Tl2GeS (I-42d)

This crystal was derived from In2GeS (I-42d) by replacing In by Tl.

How was it computed?
Structure relaxed by r2SCAN in our DFT code. Relaxed separately: PBEsol (our DFT code), the machine-learned potential PET-MAD-S 1.6 and BEEF-vdW (VASP).

Computing times, on virtual CPUs of a shared AMD EPYC server
Method | k-points | One run
r2SCAN (our DFT code) | 9×9×9 | 3.2 min on 1 CPU
PBEsol (our DFT code) | 9×9×9 | 1.8 min on 1 CPU
BEEF-vdW (VASP) | 9×9×9 | not given
r2SCAN+SOC (our DFT code) | 9×9×9 | 2.1 min on 2 CPUs
revPBE0 (our DFT code) | 3×3×3 | 85 s on 1 CPU
HSE06 (our DFT code) | 9×9×9 | 63 s on 16 CPUs
PET-MAD-S 1.6 | n/a | under 1 s on 1 CPU
One run is the wall time to compute the 8-atom cell from scratch, at fixed geometry with those k-points, plus any analysis of its bands, orbitals and charges, which differs between methods. Semilocal runs correct the energies, forces and stresses of revPBE0 (our DFT code) for a coarse k-mesh, and a single run's time leaves them out.

The formation energy's elemental references include the S8 molecule. BEEF-vdW is a GGA with nonlocal correlation for dispersion forces, fitted with surface chemistry in mind.

Where are the atoms?
The crystal is tetragonal (I-42d). Its primitive cell in extended XYZ format, in Å:
8
Lattice="-3.0839 3.0839 6.3841 3.0839 -3.0839 6.3841 3.0839 3.0839 -6.3841" pbc="T T T"
S 3.084 0 3.192
S 0 0 6.384
Ge 0 3.084 3.192
Ge 0 0 0
Tl 1.542 1.614 4.788
Tl 1.614 -1.542 7.98
Tl 1.542 1.47 -1.596
Tl 1.47 4.626 1.596

Tl has 2 Ge at 2.66 and 2 S at 2.74 Å.

What does the calculation predict?
Method | Formation energy (eV/atom) | Volume per atom (Å³) | Highest TO phonon at Γ (cm⁻¹)
r2SCAN | 0.008 | 30.36 | 210
PBEsol | 0.066 | 29.81 | 210
PET-MAD-S 1.6 | 0.026 | 30.13 | 209
BEEF-vdW | 0.067 | 33.18 | n/a

It has no band gap in r2SCAN. It has none in HSE06 either.

What is known of its stability?
At 0 K, r2SCAN finds no imaginary vibration at the zone centre, though PET-MAD-S 1.6 finds a vibration that is very soft or unstable.